Relaxed structures: CdZnSe2

In CdZnSe2, every Zn atom was replaced by Sn or Pb. Each began in the structure of CdZnSe2, and the atoms and the lattice relaxed within its symmetry.

CdZnSe2 (P-4m2), relaxed in WC (GPAW):
{"group": "P-4m2", "cell": {"a": 4.118, "c": 5.91}, "sites": [["Cd", "1a", 0, 0, 0], ["Se", "2g", 0, 0.5, 0.2731], ["Zn", "1c", 0.5, 0.5, 0.5]]}

CdSnSe2 (P-4m2), unstable to distortion according to a learned potential, relaxed in r2SCAN (VASP):
{"group": "P-4m2", "cell": {"a": 4.475, "c": 6.661}, "sites": [["Cd", "1a", 0, 0, 0], ["Se", "2g", 0, 0.5, 0.2219], ["Sn", "1c", 0.5, 0.5, 0.5]]}

CdSnSe2 (P-4m2), unstable to distortion according to a learned potential, relaxed in WC (GPAW):
{"group": "P-4m2", "cell": {"a": 4.434, "c": 6.578}, "sites": [["Cd", "1a", 0, 0, 0], ["Se", "2g", 0, 0.5, 0.2212], ["Sn", "1c", 0.5, 0.5, 0.5]]}

CdPbSe2 (P-4m2), unstable to distortion according to a learned potential, relaxed in WC (GPAW):
{"group": "P-4m2", "cell": {"a": 4.479, "c": 6.603}, "sites": [["Cd", "1a", 0, 0, 0], ["Pb", "1c", 0.5, 0.5, 0.5], ["Se", "2g", 0, 0.5, 0.2156]]}

CdSnSe2 (P-4m2), held on the lattice of CdZnSe2, relaxed in r2SCAN (VASP):
{"group": "P-4m2", "cell": {"a": 4.147, "c": 5.971}, "sites": [["Cd", "1a", 0, 0, 0], ["Se", "2g", 0, 0.5, 0.2235], ["Sn", "1c", 0.5, 0.5, 0.5]]}

CdSnSe2 (P-4m2), held on the lattice of CdZnSe2, relaxed in WC (GPAW):
{"group": "P-4m2", "cell": {"a": 4.118, "c": 5.909}, "sites": [["Cd", "1a", 0, 0, 0], ["Se", "2g", 0, 0.5, 0.2239], ["Sn", "1c", 0.5, 0.5, 0.5]]}
